Relaxed structures: V2AlC

In V2AlC, every V atom was replaced by Ti or Nb. Each began in the structure of V2AlC, and the atoms and the lattice relaxed within its symmetry.

Nb2AlC (P63/mmc), held on the lattice of V2AlC, relaxed in PBEsol (our DFT code):
{"group": "P6_3/mmc", "cell": {"a": 2.879, "c": 13.025}, "sites": [["Al", "2c", "1/3", "2/3", 0.25], ["C", "2a", 0, 0, 0], ["Nb", "4f", "1/3", "2/3", 0.5949]]}

Nb2AlC (P63/mmc), held on the lattice of V2AlC, relaxed in PBE (GPAW):
{"group": "P6_3/mmc", "cell": {"a": 2.914, "c": 13.159}, "sites": [["Al", "2c", "1/3", "2/3", 0.25], ["C", "2a", 0, 0, 0], ["Nb", "4f", "1/3", "2/3", 0.5943]]}
